Relaxed structures: MgV2Cl6

In MgV2Cl6, every Cl atom was replaced by F, Br or I. Each began in the structure of MgV2Cl6, and the atoms and the lattice relaxed within its symmetry.

MgV2Cl6 (C2/m), spin-polarized, not the ground state, relaxed in optPBE-vdW (VASP):
{"group": "C2/m", "cell": {"a": 13.192, "b": 3.658, "c": 8.58, "beta": 104.11}, "sites": [["Cl", "4i", 0.0327, 0, 0.3018], ["Cl", "4i", 0.1349, 0.5, 0.0328], ["Cl", "4i", 0.2009, 0.5, 0.6325], ["Mg", "2a", 0, 0, 0], ["V", "4i", 0.1657, 0.5, 0.3323]]}

MgV2Cl6 (C2/m), spin-polarized, not the ground state, relaxed in HSE06+D3(BJ) (our DFT code):
{"group": "C2/m", "cell": {"a": 12.887, "b": 3.6, "c": 8.406, "beta": 103.52}, "sites": [["Cl", "4i", 0.0307, 0, 0.3024], ["Cl", "4i", 0.1358, 0.5, 0.0307], ["Cl", "4i", 0.1988, 0.5, 0.6346], ["Mg", "2a", 0, 0, 0], ["V", "4i", 0.1657, 0.5, 0.3321]]}

MgV2F6 (C2/m), spin-polarized, not the ground state, relaxed in rVV10 (our DFT code):
{"group": "C2/m", "cell": {"a": 9.985, "b": 3.237, "c": 6.975, "beta": 92.37}, "sites": [["F", "4i", 0.0315, 0, 0.2871], ["F", "4i", 0.1267, 0.5, 0.0289], ["F", "4i", 0.2037, 0.5, 0.6293], ["Mg", "2a", 0, 0, 0], ["V", "4i", 0.1643, 0.5, 0.3289]]}

MgV2F6 (C2/m), spin-polarized, not the ground state, relaxed in HSE06+D3(BJ) (our DFT code):
{"group": "C2/m", "cell": {"a": 9.991, "b": 3.18, "c": 6.908, "beta": 93.52}, "sites": [["F", "4i", 0.0324, 0, 0.2861], ["F", "4i", 0.1254, 0.5, 0.0289], ["F", "4i", 0.2033, 0.5, 0.6293], ["Mg", "2a", 0, 0, 0], ["V", "4i", 0.1648, 0.5, 0.3286]]}

MgV2Br6 (C2/m), spin-polarized, not the ground state, relaxed in rVV10 (our DFT code):
{"group": "C2/m", "cell": {"a": 13.903, "b": 3.854, "c": 9.041, "beta": 104.09}, "sites": [["Br", "4i", 0.0304, 0, 0.3061], ["Br", "4i", 0.1389, 0.5, 0.0311], ["Br", "4i", 0.1983, 0.5, 0.635], ["Mg", "2a", 0, 0, 0], ["V", "4i", 0.1658, 0.5, 0.3325]]}

MgV2Br6 (C2/m), spin-polarized, not the ground state, relaxed in HSE06+D3(BJ) (our DFT code):
{"group": "C2/m", "cell": {"a": 13.731, "b": 3.774, "c": 8.897, "beta": 104.59}, "sites": [["Br", "4i", 0.0298, 0, 0.3051], ["Br", "4i", 0.1382, 0.5, 0.0302], ["Br", "4i", 0.1975, 0.5, 0.6359], ["Mg", "2a", 0, 0, 0], ["V", "4i", 0.1659, 0.5, 0.3325]]}

MgV2I6 (C2/m), spin-polarized, relaxed in rVV10 (our DFT code):
{"group": "C2/m", "cell": {"a": 15.144, "b": 4.147, "c": 9.799, "beta": 104.78}, "sites": [["I", "4i", 0.0315, 0, 0.3084], ["I", "4i", 0.1409, 0.5, 0.0327], ["I", "4i", 0.1988, 0.5, 0.6344], ["Mg", "2a", 0, 0, 0], ["V", "4i", 0.1662, 0.5, 0.3332]]}

MgV2I6 (C2/m), spin-polarized, relaxed in optPBE-vdW (VASP):
{"group": "C2/m", "cell": {"a": 15.504, "b": 4.153, "c": 9.944, "beta": 106.23}, "sites": [["I", "4i", 0.0342, 0, 0.3059], ["I", "4i", 0.1383, 0.5, 0.0353], ["I", "4i", 0.2013, 0.5, 0.6319], ["Mg", "2a", 0, 0, 0], ["V", "4i", 0.1664, 0.5, 0.3334]]}

MgV2I6 (C2/m), spin-polarized, relaxed in HSE06+D3(BJ) (our DFT code):
{"group": "C2/m", "cell": {"a": 14.857, "b": 4.045, "c": 9.588, "beta": 105.14}, "sites": [["I", "4i", 0.0299, 0, 0.3078], ["I", "4i", 0.1405, 0.5, 0.0305], ["I", "4i", 0.1973, 0.5, 0.6361], ["Mg", "2a", 0, 0, 0], ["V", "4i", 0.1661, 0.5, 0.3329]]}

MgV2Br6 (C2/m), held on the lattice of MgV2Cl6, spin-polarized, relaxed in r2SCAN+D3(BJ) (our DFT code):
{"group": "C2/m", "cell": {"a": 13.085, "b": 3.618, "c": 8.5, "beta": 104.24}, "sites": [["Br", "4i", 0.0237, 0, 0.3102], ["Br", "4i", 0.1431, 0.5, 0.0239], ["Br", "4i", 0.1923, 0.5, 0.6412], ["Mg", "2a", 0, 0, 0], ["V", "4i", 0.1652, 0.5, 0.3316]]}

MgV2Br6 (C2/m), held on the lattice of MgV2Cl6, spin-polarized, relaxed in rVV10 (our DFT code):
{"group": "C2/m", "cell": {"a": 12.98, "b": 3.66, "c": 8.499, "beta": 103.01}, "sites": [["Br", "4i", 0.0221, 0, 0.3116], ["Br", "4i", 0.1445, 0.5, 0.0225], ["Br", "4i", 0.1917, 0.5, 0.6418], ["Mg", "2a", 0, 0, 0], ["V", "4i", 0.1647, 0.5, 0.3312]]}

MgV2Br6 (C2/m), held on the lattice of MgV2Cl6, spin-polarized, relaxed in HSE06+D3(BJ) (our DFT code):
{"group": "C2/m", "cell": {"a": 12.886, "b": 3.6, "c": 8.405, "beta": 103.51}, "sites": [["Br", "4i", 0.0225, 0, 0.3108], ["Br", "4i", 0.1439, 0.5, 0.0227], ["Br", "4i", 0.1913, 0.5, 0.6422], ["Mg", "2a", 0, 0, 0], ["V", "4i", 0.1652, 0.5, 0.3315]]}
